Monoclinic Nb2Se3SBr4 from first principles

Nb2Se3SBr4 was built from NbSe2Br2 (C2/m) by replacing 25% of the Se by S in an ordered pattern.

The geometry is from PBE+D3(BJ) (our DFT code, 420 eV cutoff) under symmetry constraints. Single-point runs followed with SCAN (VASP).

Computing times, on virtual CPUs of a shared Intel Xeon (Granite Rapids) server
Method | k-points | One run
PBE+D3(BJ) (our DFT code) | 5×5×4 | 2.7 min on 1 CPU
SCAN (VASP) | 5×5×4 | not given
One run is the wall time to compute the 10-atom cell from scratch, at fixed geometry with those k-points, plus any analysis of its bands, orbitals and charges, which differs between methods.

The formation energy's elemental references include the Br2 molecule and the S8 molecule. In PBE+D3(BJ), the valence edge lies off the points of symmetry and was only roughly located, which at times puts the hole mass 10% or more off.

The crystal is monoclinic, Cm (No. 8), with a = 6.594 Å, b = 11.611 Å, c = 6.908 Å, β = 110.7°. Its sites are S 2a (0.125, 0, 0.314); Se 2a (0.352, 0, 0.150), 2a (0.648, 0, 0.863), 2a (0.862, 0, 0.662); Br 4b (0.230, 0.2063, 0.766), 4b (0.275, 0.2922, 0.239); Nb 4b (0.001, 0.1261, 0.001).

Property | Method and value
Band gap (eV) | PBE+D3(BJ) gives 0.80, SCAN gives 1.05
Formation energy (eV/atom) | PBE+D3(BJ) gives −0.909
Volume per atom (Å³) | PBE+D3(BJ) gives 24.74
Bulk modulus (GPa) | PBE+D3(BJ) gives 27
Harmonic-mean hole mass (m_e) | PBE+D3(BJ) gives 1.63, SCAN gives 1.58
Shear modulus (GPa) | PBE+D3(BJ) gives 16

In PBE+D3(BJ) the gap is nearly direct; the valence edge is mainly Nb d and Br p; the conduction edge is mainly Se p and Nb d.

At 0 K, PBE+D3(BJ) finds no imaginary vibration at the zone centre. Its PBE+D3(BJ) energy of mixing from NbSe2Br2 and NbS2Br2 in the C2/m structure is +4 meV/atom.